Au4PbSiP2As2 (Amm2)

This crystal was modelled from Au2GePSb (Amm2; itself made from Au2PbP2 by substitution) by replacing Ge by Pb, then replacing 50% of the Pb by Si in an ordered pattern, then replacing Sb by As.

The DFT code relaxed the cell in PBEsol, with the DFT code's soft PAW datasets, plane waves to 420 eV, Gaussian smearing of 0.1 eV. A copy was also relaxed with the machine-learned potential PET-OMat-S.

Computing times, on virtual CPUs of a shared Intel Xeon (Granite Rapids) server
Method | k-points | One run
PBEsol | 3×10×10 | 2.3 min on 2 CPUs
PET-OMat-S | n/a | under 1 s on 1 CPU
One run is the wall time to compute the 10-atom cell from scratch, at fixed geometry with those k-points, plus any analysis of its bands, orbitals and charges, which differs between methods.

A machine-learned potential finds that this structure, once disturbed, distorts and gains at least 58 meV per atom. The density of states is a broadened average over interpolated bands, and can be 20% or more from the value at the Fermi level itself. The formation energy's elemental references include orthorhombic P. The k-mesh alone can make changes of about 3% in the density of states, so its trend here is hardly resolved.

{"space_group": "Amm2 (No. 38)", "abc_angstrom": [10.583, 3.351, 11.431], "angles": [90, 90, 90], "sites": [["P", "4c", 0.2147, 0, 0.7715], ["Si", "2b", 0.5, 0, 0.5623], ["Pb", "2a", 0, 0, 0.4894], ["As", "4c", 0.3344, 0, 0.181], ["Au", "4c", 0.2719, 0, 0.9698], ["Au", "2b", 0.5, 0, 0.3585], ["Au", "2a", 0, 0, 0.745]]}

Method | Formation energy (eV/atom) | Volume per atom (Å³) | Density of states at E_F (states/eV per atom)
PBEsol | 0.104 | 20.27 | 0.36
PET-OMat-S | 0.091 | 21.48 | n/a

It has no band gap in PBEsol.

At 0 K, PET-OMat-S finds it unstable, with imaginary vibration at the zone centre (down to 55i cm⁻¹). In PBEsol it is unstable against its elements.